Relaxed structures: TiC

In TiC, every C atom was replaced by B, Si or Ge. Each began in the structure of TiC, and the atoms and the lattice relaxed within its symmetry.

TiGe (Fm-3m), relaxed in PBEsol (VASP):
{"group": "Fm-3m", "cell": {"a": 5.126}, "sites": [["Ge", "4b", 0, 0, 0.5], ["Ti", "4a", 0, 0, 0]]}

TiGe (Fm-3m), relaxed in r2SCAN (VASP):
{"group": "Fm-3m", "cell": {"a": 5.177}, "sites": [["Ge", "4b", 0, 0, 0.5], ["Ti", "4a", 0, 0, 0]]}

TiB (Fm-3m), held on the lattice of TiC, relaxed in PBEsol (VASP):
{"group": "Fm-3m", "cell": {"a": 4.295}, "sites": [["B", "4b", 0, 0, 0.5], ["Ti", "4a", 0, 0, 0]]}
